Relaxed structures: Sr2CaRu3O9

In Sr2CaRu3O9, every Ru atom was replaced by Ti, Zr or Pb. Each began in the structure of Sr2CaRu3O9, and the atoms and the lattice relaxed within its symmetry.

Sr2CaPb3O9 (Cmmm), held on the lattice of Sr2CaRu3O9, relaxed in LDA (VASP):
{"group": "Cmmm", "cell": {"a": 5.441, "b": 16.297, "c": 3.885}, "sites": [["Ca", "2d", 0, 0, 0.5], ["O", "2c", 0, 0.5, 0.5], ["O", "4e", 0.25, 0.25, 0], ["O", "4j", 0, 0.1434, 0.5], ["O", "8p", 0.2439, 0.415, 0], ["Pb", "2b", 0, 0.5, 0], ["Pb", "4i", 0, 0.1668, 0], ["Sr", "4j", 0, 0.3416, 0.5]]}
